Relaxed structures: CaMg2As2

One point defect at a time was put into CaMg2As2: Ca-on-Mg antisite; As vacancy. The perfect cell has 30 atoms. Its lattice was held, and the atoms relaxed.

A neutral Ca-on-Mg antisite in CaMg2As2 (P-3m1), 30-atom cell, relaxed in r2SCAN (VASP):
{"group": "P31m", "cell": {"a": 7.526, "c": 14.244}, "sites": [["As", "1a", 0, 0, 0.1253], ["As", "1a", 0, 0, 0.62], ["As", "2b", "1/3", "2/3", 0.1269], ["As", "2b", "1/3", "2/3", 0.6238], ["As", "3c", 0, 0.3335, 0.3738], ["As", "3c", 0, 0.3505, 0.8769], ["Ca", "1a", 0, 0, 0.8194], ["Ca", "3c", 0, 0.6647, 0.0025], ["Ca", "3c", 0, 0.6674, 0.4983], ["Mg", "1a", 0, 0, 0.317], ["Mg", "2b", "1/3", "2/3", 0.3168], ["Mg", "2b", "1/3", "2/3", 0.8169], ["Mg", "3c", 0, 0.3333, 0.1838], ["Mg", "3c", 0, 0.3385, 0.6812]]}

A neutral As vacancy in CaMg2As2 (P-3m1), 30-atom cell, spin-polarized, relaxed in r2SCAN (VASP):
{"group": "P31m", "cell": {"a": 7.526, "c": 14.244}, "sites": [["As", "1a", 0, 0, 0.3738], ["As", "2b", "1/3", "2/3", 0.3733], ["As", "2b", "1/3", "2/3", 0.8732], ["As", "3c", 0, 0.6673, 0.6259], ["As", "3c", 0, 0.6693, 0.1241], ["Ca", "3c", 0, 0.3334, 0.5006], ["Ca", "3c", 0, 0.3483, 0.0002], ["Mg", "1a", 0, 0, 0.1826], ["Mg", "1a", 0, 0, 0.6795], ["Mg", "2b", "1/3", "2/3", 0.1827], ["Mg", "2b", "1/3", "2/3", 0.6857], ["Mg", "3c", 0, 0.6674, 0.3167], ["Mg", "3c", 0, 0.6873, 0.8189]]}

A neutral As vacancy in CaMg2As2 (P-3m1), 30-atom cell, spin-polarized, relaxed in PBE (VASP):
{"group": "P31m", "cell": {"a": 7.582, "c": 14.292}, "sites": [["As", "1a", 0, 0, 0.3748], ["As", "2b", "1/3", "2/3", 0.3742], ["As", "2b", "1/3", "2/3", 0.8739], ["As", "3c", 0, 0.6672, 0.6248], ["As", "3c", 0, 0.6696, 0.1227], ["Ca", "3c", 0, 0.3334, 0.5007], ["Ca", "3c", 0, 0.3489, 0.0002], ["Mg", "1a", 0, 0, 0.1828], ["Mg", "1a", 0, 0, 0.6789], ["Mg", "2b", "1/3", "2/3", 0.1826], ["Mg", "2b", "1/3", "2/3", 0.686], ["Mg", "3c", 0, 0.6674, 0.3167], ["Mg", "3c", 0, 0.6905, 0.8198]]}
